Relaxed structures: SiTe

A uniaxial stress strained SiTe along [100]. Positive strain is tensile. The atoms and the rest of the lattice relaxed, so that the only stress is the imposed one.

SiTe (C2), relaxed in HSE06+D3 (VASP):
{"group": "C2", "cell": {"a": 8.74, "b": 4.069, "c": 7.42, "beta": 109.46}, "sites": [["Si", "4c", 0.1795, 0.9425, 0.4997], ["Te", "4c", 0.0795, 0.9999, 0.7804]]}

SiTe (C2), relaxed in rVV10 (our DFT code):
{"group": "C2", "cell": {"a": 8.815, "b": 4.136, "c": 7.317, "beta": 110.16}, "sites": [["Si", "4c", 0.1807, 0.9428, 0.4992], ["Te", "4c", 0.0841, 0.9996, 0.7927]]}

SiTe (C2), relaxed in r2SCAN+D3(BJ) (our DFT code):
{"group": "C2", "cell": {"a": 8.54, "b": 4.091, "c": 7.472, "beta": 109.35}, "sites": [["Si", "4c", 0.1798, 0.9395, 0.4996], ["Te", "4c", 0.0823, 0.0029, 0.783]]}

SiTe (C2), relaxed in vdW-DF3-opt2 (Quantum ESPRESSO):
{"group": "C2", "cell": {"a": 8.565, "b": 4.116, "c": 7.361, "beta": 109.75}, "sites": [["Si", "4c", 0.1803, 0.9326, 0.4991], ["Te", "4c", 0.0852, 0.0098, 0.7915]]}

SiTe (C2), -0.5% uniaxial strain along [100], relaxed in HSE06+D3 (VASP):
{"group": "C2", "cell": {"a": 8.697, "b": 4.072, "c": 7.436, "beta": 109.41}, "sites": [["Si", "4c", 0.1795, 0.9416, 0.4997], ["Te", "4c", 0.0799, 0.0008, 0.7804]]}

SiTe (C2), -0.5% uniaxial strain along [100], relaxed in rVV10 (our DFT code):
{"group": "C2", "cell": {"a": 8.771, "b": 4.138, "c": 7.337, "beta": 110.06}, "sites": [["Si", "4c", 0.1807, 0.9418, 0.4992], ["Te", "4c", 0.0843, 0.0006, 0.7924]]}

SiTe (C2), -0.5% uniaxial strain along [100], relaxed in r2SCAN+D3(BJ) (our DFT code):
{"group": "C2", "cell": {"a": 8.496, "b": 4.094, "c": 7.491, "beta": 109.28}, "sites": [["Si", "4c", 0.1798, 0.9387, 0.4996], ["Te", "4c", 0.0826, 0.0037, 0.7828]]}

SiTe (C2), -0.5% uniaxial strain along [100], relaxed in vdW-DF3-opt2 (Quantum ESPRESSO):
{"group": "C2", "cell": {"a": 8.527, "b": 4.119, "c": 7.378, "beta": 109.68}, "sites": [["Si", "4c", 0.1803, 0.9321, 0.4991], ["Te", "4c", 0.0855, 0.0103, 0.7913]]}

SiTe (C2), +0.5% uniaxial strain along [100], relaxed in HSE06+D3 (VASP):
{"group": "C2", "cell": {"a": 8.784, "b": 4.067, "c": 7.399, "beta": 109.57}, "sites": [["Si", "4c", 0.1796, 0.9434, 0.4997], ["Te", "4c", 0.0794, 0.999, 0.7806]]}

SiTe (C2), +0.5% uniaxial strain along [100], relaxed in rVV10 (our DFT code):
{"group": "C2", "cell": {"a": 8.859, "b": 4.134, "c": 7.292, "beta": 110.28}, "sites": [["Si", "4c", 0.1808, 0.9434, 0.4992], ["Te", "4c", 0.084, 0.999, 0.7932]]}

SiTe (C2), +0.5% uniaxial strain along [100], relaxed in r2SCAN+D3(BJ) (our DFT code):
{"group": "C2", "cell": {"a": 8.582, "b": 4.089, "c": 7.454, "beta": 109.42}, "sites": [["Si", "4c", 0.1798, 0.9401, 0.4996], ["Te", "4c", 0.082, 0.0023, 0.7831]]}

SiTe (C2), +0.5% uniaxial strain along [100], relaxed in vdW-DF3-opt2 (Quantum ESPRESSO):
{"group": "C2", "cell": {"a": 8.613, "b": 4.114, "c": 7.34, "beta": 109.84}, "sites": [["Si", "4c", 0.1803, 0.9334, 0.4991], ["Te", "4c", 0.0849, 0.009, 0.7917]]}

SiTe (C2), +1% uniaxial strain along [100], relaxed in HSE06+D3 (VASP):
{"group": "C2", "cell": {"a": 8.828, "b": 4.065, "c": 7.368, "beta": 109.68}, "sites": [["Si", "4c", 0.1796, 0.9445, 0.4997], ["Te", "4c", 0.0792, 0.9979, 0.7813]]}

SiTe (C2), +1% uniaxial strain along [100], relaxed in rVV10 (our DFT code):
{"group": "C2", "cell": {"a": 8.903, "b": 4.131, "c": 7.267, "beta": 110.38}, "sites": [["Si", "4c", 0.1808, 0.9442, 0.4992], ["Te", "4c", 0.0838, 0.9982, 0.7936]]}

SiTe (C2), +1% uniaxial strain along [100], relaxed in r2SCAN+D3(BJ) (our DFT code):
{"group": "C2", "cell": {"a": 8.624, "b": 4.086, "c": 7.433, "beta": 109.5}, "sites": [["Si", "4c", 0.1799, 0.9403, 0.4996], ["Te", "4c", 0.0817, 0.0021, 0.7832]]}

SiTe (C2), +1% uniaxial strain along [100], relaxed in vdW-DF3-opt2 (Quantum ESPRESSO):
{"group": "C2", "cell": {"a": 8.656, "b": 4.111, "c": 7.318, "beta": 109.93}, "sites": [["Si", "4c", 0.1803, 0.9339, 0.4991], ["Te", "4c", 0.0847, 0.0085, 0.792]]}

SiTe (C2), +1% uniaxial strain along [100], other dimensions held, relaxed in HSE06+D3 (VASP):
{"group": "C2", "cell": {"a": 8.828, "b": 4.069, "c": 7.431, "beta": 109.66}, "sites": [["Si", "4c", 0.1796, 0.945, 0.4998], ["Te", "4c", 0.0791, 0.9974, 0.7791]]}

SiTe (C2), +1% uniaxial strain along [100], other dimensions held, relaxed in rVV10 (our DFT code):
{"group": "C2", "cell": {"a": 8.903, "b": 4.136, "c": 7.323, "beta": 110.35}, "sites": [["Si", "4c", 0.1807, 0.9448, 0.4993], ["Te", "4c", 0.0837, 0.9976, 0.7916]]}

SiTe (C2), +1% uniaxial strain along [100], other dimensions held, relaxed in r2SCAN+D3(BJ) (our DFT code):
{"group": "C2", "cell": {"a": 8.625, "b": 4.091, "c": 7.48, "beta": 109.47}, "sites": [["Si", "4c", 0.1799, 0.9412, 0.4996], ["Te", "4c", 0.0816, 0.0012, 0.7817]]}

SiTe (C2), +1% uniaxial strain along [100], other dimensions held, relaxed in vdW-DF3-opt2 (Quantum ESPRESSO):
{"group": "C2", "cell": {"a": 8.656, "b": 4.116, "c": 7.363, "beta": 109.9}, "sites": [["Si", "4c", 0.1803, 0.9347, 0.4992], ["Te", "4c", 0.0845, 0.0077, 0.7904]]}
